Relaxed structures: Mo3VS2Te6

Biaxial strain was applied to Mo3VS2Te6 in the (010) plane. Positive strain is tensile. Indices refer to the conventional cell of the ordered crystal (Pmm2). The atoms and the rest of the lattice relaxed, so that the only stress is the imposed one.

Mo3VS2Te6 (Pmm2), relaxed in rev-vdW-DF2 (Quantum ESPRESSO):
{"group": "Pmm2", "cell": {"a": 3.452, "b": 13.805, "c": 5.969}, "sites": [["Mo", "1a", 0, 0, 0.6929], ["Mo", "1b", 0, 0.5, 0.3159], ["Mo", "1c", 0.5, 0, 0.151], ["S", "2h", 0.5, 0.1103, 0.8372], ["Te", "2g", 0, 0.1306, 0.3417], ["Te", "2g", 0, 0.3716, 0.6657], ["Te", "2h", 0.5, 0.3641, 0.1551], ["V", "1d", 0.5, 0.5, 0.8407]]}

Mo3VS2Te6 (Pmm2), -3% biaxial strain in the (010) plane, relaxed in rev-vdW-DF2 (Quantum ESPRESSO):
{"group": "Pmm2", "cell": {"a": 3.348, "b": 14.152, "c": 5.79}, "sites": [["Mo", "1a", 0, 0, 0.6884], ["Mo", "1b", 0, 0.5, 0.3159], ["Mo", "1c", 0.5, 0, 0.1546], ["S", "2h", 0.5, 0.1092, 0.8369], ["Te", "2g", 0, 0.1312, 0.341], ["Te", "2g", 0, 0.3711, 0.6659], ["Te", "2h", 0.5, 0.3639, 0.1553], ["V", "1d", 0.5, 0.5, 0.8428]]}

Mo3VS2Te6 (Pmm2), -3% biaxial strain in the (010) plane, relaxed in LDA (CP2K):
{"group": "Pmm2", "cell": {"a": 3.311, "b": 13.935, "c": 5.727}, "sites": [["Mo", "1a", 0, 0, 0.6881], ["Mo", "1b", 0, 0.5, 0.3179], ["Mo", "1c", 0.5, 0, 0.1542], ["S", "2h", 0.5, 0.1096, 0.8368], ["Te", "2g", 0, 0.1318, 0.3406], ["Te", "2g", 0, 0.3705, 0.6669], ["Te", "2h", 0.5, 0.364, 0.1551], ["V", "1d", 0.5, 0.5, 0.8409]]}

Mo3VS2Te6 (Pmm2), -1.5% biaxial strain in the (010) plane, relaxed in rev-vdW-DF2 (Quantum ESPRESSO):
{"group": "Pmm2", "cell": {"a": 3.4, "b": 13.999, "c": 5.879}, "sites": [["Mo", "1a", 0, 0, 0.6908], ["Mo", "1b", 0, 0.5, 0.3149], ["Mo", "1c", 0.5, 0, 0.153], ["S", "2h", 0.5, 0.1096, 0.8372], ["Te", "2g", 0, 0.1307, 0.3416], ["Te", "2g", 0, 0.3718, 0.6656], ["Te", "2h", 0.5, 0.364, 0.1548], ["V", "1d", 0.5, 0.5, 0.8426]]}

Mo3VS2Te6 (Pmm2), -1.5% biaxial strain in the (010) plane, relaxed in LDA (CP2K):
{"group": "Pmm2", "cell": {"a": 3.362, "b": 13.755, "c": 5.815}, "sites": [["Mo", "1a", 0, 0, 0.6911], ["Mo", "1b", 0, 0.5, 0.3165], ["Mo", "1c", 0.5, 0, 0.153], ["S", "2h", 0.5, 0.1102, 0.8375], ["Te", "2g", 0, 0.1316, 0.3416], ["Te", "2g", 0, 0.3711, 0.6662], ["Te", "2h", 0.5, 0.3638, 0.1542], ["V", "1d", 0.5, 0.5, 0.8406]]}

Mo3VS2Te6 (Pmm2), +1.5% biaxial strain in the (010) plane, relaxed in rev-vdW-DF2 (Quantum ESPRESSO):
{"group": "Pmm2", "cell": {"a": 3.503, "b": 13.624, "c": 6.058}, "sites": [["Mo", "1a", 0, 0, 0.6946], ["Mo", "1b", 0, 0.5, 0.3179], ["Mo", "1c", 0.5, 0, 0.1487], ["S", "2h", 0.5, 0.111, 0.837], ["Te", "2g", 0, 0.1305, 0.3413], ["Te", "2g", 0, 0.3711, 0.6661], ["Te", "2h", 0.5, 0.3645, 0.1558], ["V", "1d", 0.5, 0.5, 0.8384]]}

Mo3VS2Te6 (Pmm2), +1.5% biaxial strain in the (010) plane, relaxed in LDA (CP2K):
{"group": "Pmm2", "cell": {"a": 3.464, "b": 13.373, "c": 5.993}, "sites": [["Mo", "1a", 0, 0, 0.6946], ["Mo", "1b", 0, 0.5, 0.3202], ["Mo", "1c", 0.5, 0, 0.1483], ["S", "2h", 0.5, 0.1118, 0.8369], ["Te", "2g", 0, 0.1315, 0.3409], ["Te", "2g", 0, 0.3702, 0.6671], ["Te", "2h", 0.5, 0.3644, 0.1554], ["V", "1d", 0.5, 0.5, 0.8365]]}

Mo3VS2Te6 (Pmm2), +3% biaxial strain in the (010) plane, relaxed in rev-vdW-DF2 (Quantum ESPRESSO):
{"group": "Pmm2", "cell": {"a": 3.555, "b": 13.466, "c": 6.148}, "sites": [["Mo", "1a", 0, 0, 0.6961], ["Mo", "1b", 0, 0.5, 0.3207], ["Mo", "1c", 0.5, 0, 0.146], ["S", "2h", 0.5, 0.1116, 0.8365], ["Te", "2g", 0, 0.1303, 0.3406], ["Te", "2g", 0, 0.3706, 0.6666], ["Te", "2h", 0.5, 0.3651, 0.1568], ["V", "1d", 0.5, 0.5, 0.8363]]}

Mo3VS2Te6 (Pmm2), +3% biaxial strain in the (010) plane, relaxed in LDA (CP2K):
{"group": "Pmm2", "cell": {"a": 3.515, "b": 13.162, "c": 6.081}, "sites": [["Mo", "1a", 0, 0, 0.6968], ["Mo", "1b", 0, 0.5, 0.3234], ["Mo", "1c", 0.5, 0, 0.1456], ["S", "2h", 0.5, 0.1128, 0.8368], ["Te", "2g", 0, 0.1317, 0.3404], ["Te", "2g", 0, 0.3691, 0.6673], ["Te", "2h", 0.5, 0.3648, 0.1559], ["V", "1d", 0.5, 0.5, 0.8333]]}

Mo3VS2Te6 (Pmm2), +3% biaxial strain in the (010) plane, other dimensions held, relaxed in rev-vdW-DF2 (Quantum ESPRESSO):
{"group": "Pmm2", "cell": {"a": 3.555, "b": 13.808, "c": 6.148}, "sites": [["Mo", "1a", 0, 0, 0.6959], ["Mo", "1b", 0, 0.5, 0.319], ["Mo", "1c", 0.5, 0, 0.1469], ["S", "2h", 0.5, 0.1088, 0.8369], ["Te", "2g", 0, 0.1277, 0.3409], ["Te", "2g", 0, 0.3737, 0.666], ["Te", "2h", 0.5, 0.3676, 0.1566], ["V", "1d", 0.5, 0.5, 0.8374]]}

Mo3VS2Te6 (Pmm2), +3% biaxial strain in the (010) plane, other dimensions held, relaxed in LDA (CP2K):
{"group": "Pmm2", "cell": {"a": 3.515, "b": 13.554, "c": 6.081}, "sites": [["Mo", "1a", 0, 0, 0.696], ["Mo", "1b", 0, 0.5, 0.321], ["Mo", "1c", 0.5, 0, 0.1467], ["S", "2h", 0.5, 0.1095, 0.8369], ["Te", "2g", 0, 0.1287, 0.3407], ["Te", "2g", 0, 0.3728, 0.6668], ["Te", "2h", 0.5, 0.3675, 0.156], ["V", "1d", 0.5, 0.5, 0.8356]]}
